Sr2FeTl2O6 (I4/mmm)

The starting structure is that of Tl2Ba2CuO6 (I4/mmm), with Cu replaced by Fe, and Ba replaced by Sr.

Method
VASP relaxed the atoms and the lattice in PBE+U, with PBE PAW potentials (O, Fe_pv, Sr_sv, Tl_d), a 520 eV cutoff, Gaussian smearing of 0.05 eV, U = 5.3 eV on Fe d and 4×4×4 k-points along the computed cell's own vectors. r2SCAN was run once at that geometry, with no U, from the same starting spins. The spins are collinear and spin–orbit coupling is left out, so no moment has an orbital part. An atom's moment is the part within a sphere round it, so the atoms' moments needn't add up to the cell's. In a test, such moments on V to Ni lay typically 0.2 to 0.4 μB from measured ordered moments. In a test, a search of spin orders like the one below ended with antiparallel spins for three in four known antiferromagnets, and with parallel ones for seven in eight ferromagnets.

Computing times, on virtual CPUs of a shared Intel Xeon server
Method | k-points | Work | Runs | Total CPU time
PBE+U (VASP) | 4×4×4 | 1 cell of 22 atoms, relaxed | 11 | 6.4 h
r2SCAN (VASP) | 4×4×4 | 1 cell of 22 atoms, fixed geometry | 1 | 1.9 h
A total includes any relaxation, mostly from another method's geometry, and further runs for band edges, spin states, other properties or references, whose cells and meshes can differ.

A machine-learned potential finds that the relaxed structure, once disturbed, distorts and gains about 30 meV per atom or more. In a metal, r2SCAN tends to overstate moments. The PBE+U formation energy is against the pure elements, each relaxed by the same method but with no U on Fe. It includes the fitted corrections of Wang et al. (2021) that the Materials Project uses: −0.687 eV for each O and −2.256 eV for each Fe. In a test on known compounds, such values lay typically 0.05 eV per atom from measured enthalpies, and over 0.18 in one case of ten. It doesn't show whether the crystal is stable against other compounds.

Structure
The crystal is tetragonal (I4/mmm). Its 22-atom cell in fractional coordinates:
a, b, c = 5.492, 5.492, 11.375 Å; α, β, γ = 76.03°, 90°, 90°
O 0.5 0.7019 0.5962
O 0.5 0.2981 0.4038
O 0.5 0.0994 0.8013
O 0.5 0.9006 0.1987
O 0.75 0.75 0
O 0.75 0.25 0
O 0 0.2019 0.5962
O 0 0.7981 0.4038
O 0 0.5994 0.8013
O 0 0.4006 0.1987
O 0.25 0.25 0
O 0.25 0.75 0
Fe 0.5 0 0
Fe 0 0.5 0
Sr 0.5 0.5814 0.8373
Sr 0.5 0.4186 0.1627
Sr 0 0.0814 0.8373
Sr 0 0.9186 0.1627
Tl 0.5 0.802 0.3959
Tl 0.5 0.198 0.6041
Tl 0 0.302 0.3959
Tl 0 0.698 0.6041

Spin moments in μB, in the same order of atoms:
PBE+U: −0.06 −0.06 −0.02 −0.02 0.00 0.00 0.06 0.06 0.02 0.02 0.00 0.00 4.11 −4.11 0.00 0.00 0.00 0.00 −0.06 −0.06 0.06 0.06
r2SCAN: −0.08 −0.08 −0.03 −0.03 0.00 0.00 0.08 0.08 0.03 0.03 0.00 0.00 3.81 −3.81 0.00 0.00 0.00 0.00 −0.06 −0.06 0.06 0.06

Results
Property | Method and value
Net spin moment of the 22-atom cell | PBE+U gives 0.00 μB, r2SCAN gives 0.00 μB
Formation energy | PBE+U gives −1.939 eV/atom
Volume | PBE+U gives 15.13 Å³ per atom

In PBE+U the state given has antiparallel spins that cancel, and no gap or one of under 0.1 eV. Its spins started with sizes of 5 μB on Fe. The cell was doubled to hold this order. The crystal was first relaxed from a start with parallel spins, and two other patterns of signs were then tried at that geometry. The lower lay 110 meV per atom of Fe below the first state, so it was relaxed in its turn and is the one given. The first had parallel spins, with a net moment of 8.50 μB for this cell. An order that wasn't tried may lie lower. The relaxation kept the symmetry of the atoms and their starting spins. Any distortions of under 0.02 Å were then averaged out.